Crystal record: Ru5Ni3 (Pmm2)

The starting structure is that of Ru (P6_3/mmc), with 3/8 of the Ru replaced by Ni in one ordered arrangement.

How was it computed?
We optimised the atoms and lattice with plane-wave PBEsol in VASP, keeping the symmetry. For comparison we relaxed it with the machine-learned potential PET-OMat-S.

Computing times, on virtual CPUs of a shared server
Method | k-points | One run
PBEsol (VASP) | 15×10×5 | 3.3 min on 4 CPUs
PET-OMat-S | n/a | under 1 s on 1 CPU
One run is the wall time to compute the 8-atom cell from scratch, at fixed geometry with those k-points, plus any analysis of its bands, orbitals and charges, which differs between methods.

The density of states is a broadened average over interpolated bands, and can be 20% or more from the value at the Fermi level itself. The properties listed below are for a state with no moment on Ni.

Where are the atoms?
data_Ru5Ni3
_symmetry_space_group_name_H-M 'Pmm2'
_symmetry_Int_Tables_number 25
_cell_length_a 2.65
_cell_length_b 4.126
_cell_length_c 9.052
_cell_angle_alpha 90
_cell_angle_beta 90
_cell_angle_gamma 90
loop_
_atom_site_label
_atom_site_fract_x
_atom_site_fract_y
_atom_site_fract_z
Ni1 0 0 0.9156
Ni2 0.5 0 0.669
Ni3 0.5 0 0.1638
Ru1 0.5 0.5 0.8346
Ru2 0 0.5 0.5887
Ru3 0.5 0.5 0.3279
Ru4 0 0 0.4175
Ru5 0 0.5 0.0828

What is known of its stability?
At 0 K, PET-OMat-S finds no imaginary vibration in a supercell of 64 atoms. In PBEsol it is unstable against its elements.

What does the calculation predict?
Formation energy (eV/atom): PBEsol gives 0.130, PET-OMat-S gives 0.128
Volume per atom (Å³): PBEsol gives 12.37, PET-OMat-S gives 12.80
Bulk modulus (GPa): PET-OMat-S gives 256
Density of states at E_F (states/eV per atom): PBEsol gives 1.21

It has no band gap in PBEsol, and the states at the Fermi level are mainly Ru d and Ni d.